Computed properties of NiPtO4 (P2/m)

This crystal was built from NiO2 (P-3m1) by replacing 50% of the Ni by Pt in an ordered pattern.

Method
Structure relaxed by rev-vdW-DF2 in the program VASP.

Computing times, on virtual CPUs of a shared server
Method | k-points | One run
rev-vdW-DF2 (VASP) | 9×13×8 | 2.2 min on 4 CPUs
One run is the wall time to compute the 6-atom cell from scratch, at fixed geometry with those k-points, plus any analysis of its bands, orbitals and charges, which differs between methods.

The properties listed below are for a state with no moment on Ni. Spin-orbit coupling is left out of the properties listed below, though the crystal holds Pt.

Structure
The crystal is monoclinic, P2/m (No. 10), with a = 4.219 Å, b = 2.992 Å, c = 5.169 Å, β = 90.4°. Its sites are O 2m (0.281, 0, 0.651), 2n (0.271, 1/2, 0.184); Pt 1d (1/2, 0, 0); Ni 1h (1/2, 1/2, 1/2).

Properties
Band gap (eV): rev-vdW-DF2 gives 0.31
Formation energy (eV/atom): rev-vdW-DF2 gives −0.711
Volume per atom (Å³): rev-vdW-DF2 gives 10.88

In rev-vdW-DF2 the gap is indirect; the valence edge is mainly O p and Pt d; the conduction edge is mainly Ni d and O p.